Relaxed structures: Co2Ni2Cu

Films of Co2Ni2Cu with (10-11) faces were cut to different thicknesses. Each has the bulk's composition, and bare surfaces. Indices refer to the conventional cell of the ordered crystal (R-3m). The in-plane lattice was held at the bulk's, and all atoms relaxed.

The (10-11) surface of Co2Ni2Cu (R-3m), 4.2 Å film, spin-polarized, relaxed in PBEsol:
10
Lattice="10.2427 0 0 -0.2937 2.4351 0 0 0 16.8219" pbc="T T F"
Co 7.861 2.183 6.75
Ni 3.945 0.476 7.108
Cu 10.024 1.209 7.313
Ni 5.745 1.928 7.656
Co 1.893 0.228 8.113
Co 7.763 0.936 8.709
Ni 3.617 1.671 9.166
Cu 9.58 2.391 9.509
Ni 5.71 0.689 9.714
Co 1.501 1.416 10.071

The (10-11) surface of Co2Ni2Cu (R-3m), 6.4 Å film, spin-polarized, relaxed in PBEsol:
15
Lattice="10.2427 0 0 -0.2937 2.4351 0 0 0 18.9408" pbc="T T F"
Co 7.836 2.18 6.693
Ni 3.949 0.476 7.056
Cu 10.01 1.207 7.302
Ni 5.74 1.927 7.737
Co 1.882 0.227 8.159
Co 7.783 0.939 8.667
Ni 3.625 1.672 9.078
Cu 9.655 2.4 9.47
Ni 5.737 0.692 9.863
Co 1.579 1.426 10.273
Co 7.48 2.137 10.782
Ni 3.622 0.437 11.204
Cu 9.594 1.157 11.639
Ni 5.413 1.888 11.885
Co 1.526 0.184 12.247

The (10-11) surface of Co2Ni2Cu (R-3m), 8.5 Å film, spin-polarized, relaxed in PBEsol:
20
Lattice="10.2427 0 0 -0.2937 2.4351 0 0 0 21.0598" pbc="T T F"
Co 7.843 2.181 6.682
Ni 3.941 0.475 7.055
Cu 10.02 1.208 7.288
Ni 5.736 1.927 7.739
Co 1.885 0.227 8.181
Co 7.772 0.937 8.645
Ni 3.637 1.674 9.083
Cu 9.65 2.399 9.451
Ni 5.747 0.693 9.889
Co 1.566 1.424 10.28
Co 7.502 2.14 10.78
Ni 3.615 0.436 11.171
Cu 9.661 1.165 11.609
Ni 5.431 1.89 11.977
Co 1.59 0.192 12.415
Co 7.477 0.902 12.879
Ni 3.332 1.637 13.321
Cu 9.291 2.356 13.772
Ni 5.421 0.654 14.005
Co 1.225 1.383 14.378
